Relaxed structures: Cd4Se3S

Biaxial strain was applied to Cd4Se3S in the (001) plane. Positive strain is tensile. The atoms and the rest of the lattice relaxed, so that the only stress is the imposed one.

Cd4Se3S (Pm-3m), relaxed in PBEsol (GPAW):
{"group": "Pm-3m", "cell": {"a": 5.567}, "sites": [["Cd", "1b", 0.5, 0.5, 0.5], ["Cd", "3d", 0, 0, 0.5], ["S", "1a", 0, 0, 0], ["Se", "3c", 0, 0.5, 0.5]]}

Cd4Se3S (Pm-3m), relaxed in RPBE (Quantum ESPRESSO):
{"group": "Pm-3m", "cell": {"a": 5.759}, "sites": [["Cd", "1b", 0.5, 0.5, 0.5], ["Cd", "3d", 0, 0, 0.5], ["S", "1a", 0, 0, 0], ["Se", "3c", 0, 0.5, 0.5]]}

Cd4Se3S (Pm-3m), relaxed in LDA (CP2K):
{"group": "Pm-3m", "cell": {"a": 5.545}, "sites": [["Cd", "1b", 0.5, 0.5, 0.5], ["Cd", "3d", 0, 0, 0.5], ["S", "1a", 0, 0, 0], ["Se", "3c", 0, 0.5, 0.5]]}

Cd4Se3S (Pm-3m), -1% biaxial strain in the (001) plane, relaxed in PBEsol (GPAW):
{"group": "P4/mmm", "cell": {"a": 5.511, "c": 5.61}, "sites": [["Cd", "1b", 0, 0, 0.5], ["Cd", "1d", 0.5, 0.5, 0.5], ["Cd", "2f", 0, 0.5, 0], ["S", "1c", 0.5, 0.5, 0], ["Se", "1a", 0, 0, 0], ["Se", "2e", 0, 0.5, 0.5]]}

Cd4Se3S (Pm-3m), -1% biaxial strain in the (001) plane, relaxed in LDA (CP2K):
{"group": "P4/mmm", "cell": {"a": 5.49, "c": 5.584}, "sites": [["Cd", "1b", 0, 0, 0.5], ["Cd", "1d", 0.5, 0.5, 0.5], ["Cd", "2f", 0, 0.5, 0], ["S", "1c", 0.5, 0.5, 0], ["Se", "1a", 0, 0, 0], ["Se", "2e", 0, 0.5, 0.5]]}

Cd4Se3S (Pm-3m), +1% biaxial strain in the (001) plane, relaxed in PBEsol (GPAW):
{"group": "P4/mmm", "cell": {"a": 5.623, "c": 5.527}, "sites": [["Cd", "1b", 0, 0, 0.5], ["Cd", "1d", 0.5, 0.5, 0.5], ["Cd", "2f", 0, 0.5, 0], ["S", "1c", 0.5, 0.5, 0], ["Se", "1a", 0, 0, 0], ["Se", "2e", 0, 0.5, 0.5]]}

Cd4Se3S (Pm-3m), +1% biaxial strain in the (001) plane, relaxed in LDA (CP2K):
{"group": "P4/mmm", "cell": {"a": 5.601, "c": 5.509}, "sites": [["Cd", "1b", 0, 0, 0.5], ["Cd", "1d", 0.5, 0.5, 0.5], ["Cd", "2f", 0, 0.5, 0], ["S", "1c", 0.5, 0.5, 0], ["Se", "1a", 0, 0, 0], ["Se", "2e", 0, 0.5, 0.5]]}

Cd4Se3S (Pm-3m), +2% biaxial strain in the (001) plane, relaxed in PBEsol (GPAW):
{"group": "P4/mmm", "cell": {"a": 5.678, "c": 5.491}, "sites": [["Cd", "1b", 0, 0, 0.5], ["Cd", "1d", 0.5, 0.5, 0.5], ["Cd", "2f", 0, 0.5, 0], ["S", "1c", 0.5, 0.5, 0], ["Se", "1a", 0, 0, 0], ["Se", "2e", 0, 0.5, 0.5]]}

Cd4Se3S (Pm-3m), +2% biaxial strain in the (001) plane, relaxed in RPBE (Quantum ESPRESSO):
{"group": "P4/mmm", "cell": {"a": 5.874, "c": 5.673}, "sites": [["Cd", "1b", 0, 0, 0.5], ["Cd", "1d", 0.5, 0.5, 0.5], ["Cd", "2f", 0, 0.5, 0], ["S", "1c", 0.5, 0.5, 0], ["Se", "1a", 0, 0, 0], ["Se", "2e", 0, 0.5, 0.5]]}

Cd4Se3S (Pm-3m), +2% biaxial strain in the (001) plane, relaxed in LDA (CP2K):
{"group": "P4/mmm", "cell": {"a": 5.656, "c": 5.475}, "sites": [["Cd", "1b", 0, 0, 0.5], ["Cd", "1d", 0.5, 0.5, 0.5], ["Cd", "2f", 0, 0.5, 0], ["S", "1c", 0.5, 0.5, 0], ["Se", "1a", 0, 0, 0], ["Se", "2e", 0, 0.5, 0.5]]}

Cd4Se3S (Pm-3m), +2% biaxial strain in the (001) plane, other dimensions held, relaxed in PBEsol (GPAW):
{"group": "P4/mmm", "cell": {"a": 5.678, "c": 5.567}, "sites": [["Cd", "1b", 0, 0, 0.5], ["Cd", "1d", 0.5, 0.5, 0.5], ["Cd", "2f", 0, 0.5, 0], ["S", "1c", 0.5, 0.5, 0], ["Se", "1a", 0, 0, 0], ["Se", "2e", 0, 0.5, 0.5]]}

Cd4Se3S (Pm-3m), +2% biaxial strain in the (001) plane, other dimensions held, relaxed in LDA (CP2K):
{"group": "P4/mmm", "cell": {"a": 5.656, "c": 5.545}, "sites": [["Cd", "1b", 0, 0, 0.5], ["Cd", "1d", 0.5, 0.5, 0.5], ["Cd", "2f", 0, 0.5, 0], ["S", "1c", 0.5, 0.5, 0], ["Se", "1a", 0, 0, 0], ["Se", "2e", 0, 0.5, 0.5]]}
